Relaxed structures: Si3N4

Biaxial strain was applied to Si3N4 in the (11-20) plane. Positive strain is tensile. The atoms and the rest of the lattice relaxed, so that the only stress is the imposed one.

Si3N4 (P31c), +0.5% biaxial strain in the (11-20) plane, relaxed in PBEsol:
{"group": "Cc", "cell": {"a": 7.745, "b": 13.527, "c": 5.662, "beta": 90.05}, "sites": [["N", "4a", 0.0003, 0.3332, 0.3589], ["N", "4a", 0.1328, 0.4775, 0.0316], ["N", "4a", 0.1497, 0.1947, 0.0309], ["N", "4a", 0.2177, 0.1721, 0.5303], ["N", "4a", 0.3166, 0.0024, 0.7658], ["N", "4a", 0.3388, 0.3426, 0.265], ["N", "4a", 0.3444, 0.3404, 0.7655], ["N", "4a", 0.4996, 0.5, 0.5109], ["Si", "4a", 0.0298, 0.4584, 0.3042], ["Si", "4a", 0.1739, 0.2556, 0.3029], ["Si", "4a", 0.2107, 0.0431, 0.5116], ["Si", "4a", 0.2968, 0.2148, 0.8029], ["Si", "4a", 0.3302, 0.416, 0.0115], ["Si", "4a", 0.4588, 0.3736, 0.5118]]}

Si3N4 (P31c), +1% biaxial strain in the (11-20) plane, relaxed in PBEsol:
{"group": "Cc", "cell": {"a": 7.72, "b": 13.595, "c": 5.69, "beta": 90.11}, "sites": [["N", "4a", 0.0007, 0.3332, 0.3571], ["N", "4a", 0.1324, 0.4776, 0.0319], ["N", "4a", 0.1499, 0.1946, 0.0308], ["N", "4a", 0.218, 0.1721, 0.5295], ["N", "4a", 0.3161, 0.0029, 0.7668], ["N", "4a", 0.339, 0.343, 0.2653], ["N", "4a", 0.3444, 0.3404, 0.7661], ["N", "4a", 0.4992, 0.5, 0.5115], ["Si", "4a", 0.0301, 0.4581, 0.3043], ["Si", "4a", 0.1744, 0.2554, 0.3021], ["Si", "4a", 0.2109, 0.0432, 0.512], ["Si", "4a", 0.2964, 0.2149, 0.8021], ["Si", "4a", 0.33, 0.4158, 0.0118], ["Si", "4a", 0.4586, 0.3739, 0.5126]]}

Si3N4 (P31c), +1% biaxial strain in the (11-20) plane, other dimensions held, relaxed in PBEsol:
{"group": "Cc", "cell": {"a": 7.771, "b": 13.595, "c": 5.69, "beta": 90.0}, "sites": [["N", "4a", 0.0004, 0.3332, 0.3563], ["N", "4a", 0.1325, 0.4776, 0.0311], ["N", "4a", 0.1499, 0.1947, 0.0305], ["N", "4a", 0.2178, 0.1722, 0.5298], ["N", "4a", 0.3161, 0.0031, 0.767], ["N", "4a", 0.3382, 0.3432, 0.2661], ["N", "4a", 0.3453, 0.3403, 0.7665], ["N", "4a", 0.4995, 0.5, 0.5117], ["Si", "4a", 0.0297, 0.4583, 0.3036], ["Si", "4a", 0.174, 0.2556, 0.3023], ["Si", "4a", 0.2106, 0.0432, 0.5123], ["Si", "4a", 0.2969, 0.2149, 0.8022], ["Si", "4a", 0.3301, 0.4161, 0.012], ["Si", "4a", 0.459, 0.3737, 0.5124]]}
